Relaxed structures: TiCoGe

Biaxial strain was applied to TiCoGe in the (0001) plane. Positive strain is tensile. The atoms and the rest of the lattice relaxed, so that the only stress is the imposed one.

TiCoGe (P-62m), spin-polarized, relaxed in BEEF-vdW (VASP) (doubtful):
{"group": "P-62m", "cell": {"a": 6.205, "c": 3.735}, "sites": [["Co", "3g", 0, 0.7566, 0.5], ["Ge", "1a", 0, 0, 0], ["Ge", "2d", "1/3", "2/3", 0.5], ["Ti", "3f", 0, 0.4302, 0]]}

TiCoGe (P-62m), spin-polarized, relaxed in rVV10 (VASP):
{"group": "P-62m", "cell": {"a": 6.219, "c": 3.778}, "sites": [["Co", "3g", 0, 0.7575, 0.5], ["Ge", "1a", 0, 0, 0], ["Ge", "2d", "1/3", "2/3", 0.5], ["Ti", "3f", 0, 0.4322, 0]]}

TiCoGe (P-62m), spin-polarized, relaxed in LDA (CP2K):
{"group": "P-62m", "cell": {"a": 6.035, "c": 3.669}, "sites": [["Co", "3g", 0, 0.7587, 0.5], ["Ge", "1a", 0, 0, 0], ["Ge", "2d", "1/3", "2/3", 0.5], ["Ti", "3f", 0, 0.4307, 0]]}

TiCoGe (P-62m), +1.2% biaxial strain in the (0001) plane, spin-polarized, relaxed in PBEsol (our DFT code):
{"group": "P-62m", "cell": {"a": 6.159, "c": 3.667}, "sites": [["Co", "3g", 0, 0.7569, 0.5], ["Ge", "1a", 0, 0, 0], ["Ge", "2d", "1/3", "2/3", 0.5], ["Ti", "3f", 0, 0.4278, 0]]}

TiCoGe (P-62m), +1.2% biaxial strain in the (0001) plane, spin-polarized, relaxed in BEEF-vdW (VASP):
{"group": "P-62m", "cell": {"a": 6.279, "c": 3.68}, "sites": [["Co", "3g", 0, 0.7546, 0.5], ["Ge", "1a", 0, 0, 0], ["Ge", "2d", "1/3", "2/3", 0.5], ["Ti", "3f", 0, 0.4255, 0]]}

TiCoGe (P-62m), +1.2% biaxial strain in the (0001) plane, spin-polarized, relaxed in r2SCAN (our DFT code) (doubtful):
{"group": "P-62m", "cell": {"a": 6.245, "c": 3.614}, "sites": [["Co", "3g", 0, 0.7526, 0.5], ["Ge", "1a", 0, 0, 0], ["Ge", "2d", "1/3", "2/3", 0.5], ["Ti", "3f", 0, 0.419, 0]]}

TiCoGe (P-62m), +2.4% biaxial strain in the (0001) plane, spin-polarized, relaxed in PBEsol (our DFT code):
{"group": "P-62m", "cell": {"a": 6.232, "c": 3.61}, "sites": [["Co", "3g", 0, 0.7549, 0.5], ["Ge", "1a", 0, 0, 0], ["Ge", "2d", "1/3", "2/3", 0.5], ["Ti", "3f", 0, 0.4236, 0]]}

TiCoGe (P-62m), +2.4% biaxial strain in the (0001) plane, spin-polarized, relaxed in BEEF-vdW (VASP):
{"group": "P-62m", "cell": {"a": 6.354, "c": 3.625}, "sites": [["Co", "3g", 0, 0.7527, 0.5], ["Ge", "1a", 0, 0, 0], ["Ge", "2d", "1/3", "2/3", 0.5], ["Ti", "3f", 0, 0.4208, 0]]}

TiCoGe (P-62m), +2.4% biaxial strain in the (0001) plane, spin-polarized, relaxed in r2SCAN (our DFT code) (doubtful):
{"group": "P-62m", "cell": {"a": 6.319, "c": 3.563}, "sites": [["Co", "3g", 0, 0.7504, 0.5], ["Ge", "1a", 0, 0, 0], ["Ge", "2d", "1/3", "2/3", 0.5], ["Ti", "3f", 0, 0.4156, 0]]}

TiCoGe (P-62m), +3.6% biaxial strain in the (0001) plane, spin-polarized, relaxed in PBEsol (our DFT code):
{"group": "P-62m", "cell": {"a": 6.305, "c": 3.555}, "sites": [["Co", "3g", 0, 0.753, 0.5], ["Ge", "1a", 0, 0, 0], ["Ge", "2d", "1/3", "2/3", 0.5], ["Ti", "3f", 0, 0.4189, 0]]}

TiCoGe (P-62m), +3.6% biaxial strain in the (0001) plane, spin-polarized, relaxed in BEEF-vdW (VASP) (doubtful):
{"group": "P-62m", "cell": {"a": 6.428, "c": 3.548}, "sites": [["Co", "3g", 0, 0.75, 0.5], ["Ge", "1a", 0, 0, 0], ["Ge", "2d", "1/3", "2/3", 0.5], ["Ti", "3f", 0, 0.414, 0]]}

TiCoGe (P-62m), +3.6% biaxial strain in the (0001) plane, spin-polarized, relaxed in rVV10 (VASP):
{"group": "P-62m", "cell": {"a": 6.444, "c": 3.603}, "sites": [["Co", "3g", 0, 0.7514, 0.5], ["Ge", "1a", 0, 0, 0], ["Ge", "2d", "1/3", "2/3", 0.5], ["Ti", "3f", 0, 0.4175, 0]]}

TiCoGe (P-62m), +3.6% biaxial strain in the (0001) plane, spin-polarized, relaxed in r2SCAN (our DFT code) (doubtful):
{"group": "P-62m", "cell": {"a": 6.393, "c": 3.499}, "sites": [["Co", "3g", 0, 0.7479, 0.5], ["Ge", "1a", 0, 0, 0], ["Ge", "2d", "1/3", "2/3", 0.5], ["Ti", "3f", 0, 0.4121, 0]]}

TiCoGe (P-62m), +3.6% biaxial strain in the (0001) plane, spin-polarized, relaxed in HSE06 (our DFT code) (doubtful):
{"group": "P-62m", "cell": {"a": 6.352, "c": 3.531}, "sites": [["Co", "3g", 0, 0.747, 0.5], ["Ge", "1a", 0, 0, 0], ["Ge", "2d", "1/3", "2/3", 0.5], ["Ti", "3f", 0, 0.411, 0]]}

TiCoGe (P-62m), +3.6% biaxial strain in the (0001) plane, spin-polarized, relaxed in LDA (CP2K):
{"group": "P-62m", "cell": {"a": 6.252, "c": 3.504}, "sites": [["Co", "3g", 0, 0.7531, 0.5], ["Ge", "1a", 0, 0, 0], ["Ge", "2d", "1/3", "2/3", 0.5], ["Ti", "3f", 0, 0.4173, 0]]}

TiCoGe (P-62m), +3.6% biaxial strain in the (0001) plane, other dimensions held, spin-polarized, relaxed in PBEsol (our DFT code):
{"group": "P-62m", "cell": {"a": 6.305, "c": 3.72}, "sites": [["Co", "3g", 0, 0.7561, 0.5], ["Ge", "1a", 0, 0, 0], ["Ge", "2d", "1/3", "2/3", 0.5], ["Ti", "3f", 0, 0.4267, 0]]}

TiCoGe (P-62m), +3.6% biaxial strain in the (0001) plane, other dimensions held, spin-polarized, relaxed in BEEF-vdW (VASP):
{"group": "P-62m", "cell": {"a": 6.428, "c": 3.735}, "sites": [["Co", "3g", 0, 0.7538, 0.5], ["Ge", "1a", 0, 0, 0], ["Ge", "2d", "1/3", "2/3", 0.5], ["Ti", "3f", 0, 0.4239, 0]]}

TiCoGe (P-62m), +3.6% biaxial strain in the (0001) plane, other dimensions held, spin-polarized, relaxed in r2SCAN (our DFT code) (doubtful):
{"group": "P-62m", "cell": {"a": 6.393, "c": 3.692}, "sites": [["Co", "3g", 0, 0.7506, 0.5], ["Ge", "1a", 0, 0, 0], ["Ge", "2d", "1/3", "2/3", 0.5], ["Ti", "3f", 0, 0.4175, 0]]}
